Relaxed structures: NbC

Films of NbC with (001) faces were cut to different thicknesses. Each has the bulk's composition, and bare surfaces. The in-plane lattice was held at the bulk's, and all atoms relaxed.

The (001) surface of NbC (Fm-3m), 4.5 Å film, relaxed in r2SCAN:
4
Lattice="3.1692 0 0 0 3.1692 0 0 0 15.2412" pbc="T T F"
C 1.585 1.585 6.504
Nb 0 0 6.608
Nb 1.585 1.585 8.633
C 0 0 8.737

The (001) surface of NbC (Fm-3m), 9.0 Å film, relaxed in r2SCAN:
8
Lattice="3.1692 0 0 0 3.1692 0 0 0 19.7235" pbc="T T F"
C 1.585 1.585 6.47
Nb 0 0 6.64
C 0 0 8.679
Nb 1.585 1.585 8.813
Nb 0 0 10.911
C 1.585 1.585 11.045
Nb 1.585 1.585 13.083
C 0 0 13.253

The (001) surface of NbC (Fm-3m), 13.4 Å film, relaxed in r2SCAN:
12
Lattice="3.1692 0 0 0 3.1692 0 0 0 24.2058" pbc="T T F"
C 1.585 1.585 6.46
Nb 0 0 6.64
C 0 0 8.709
Nb 1.585 1.585 8.779
Nb 0 0 10.952
C 1.585 1.585 11.01
C 0 0 13.196
Nb 1.585 1.585 13.254
Nb 0 0 15.426
C 1.585 1.585 15.496
Nb 1.585 1.585 17.566
C 0 0 17.746

The (001) surface of NbC (Fm-3m), 17.9 Å film, relaxed in r2SCAN:
16
Lattice="3.1692 0 0 0 3.1692 0 0 0 28.6881" pbc="T T F"
C 1.585 1.585 6.447
Nb 0 0 6.623
C 0 0 8.713
Nb 1.585 1.585 8.751
Nb 0 0 10.968
C 1.585 1.585 10.985
C 0 0 13.202
Nb 1.585 1.585 13.246
Nb 0 0 15.442
C 1.585 1.585 15.486
C 0 0 17.703
Nb 1.585 1.585 17.721
Nb 0 0 19.937
C 1.585 1.585 19.975
Nb 1.585 1.585 22.065
C 0 0 22.241
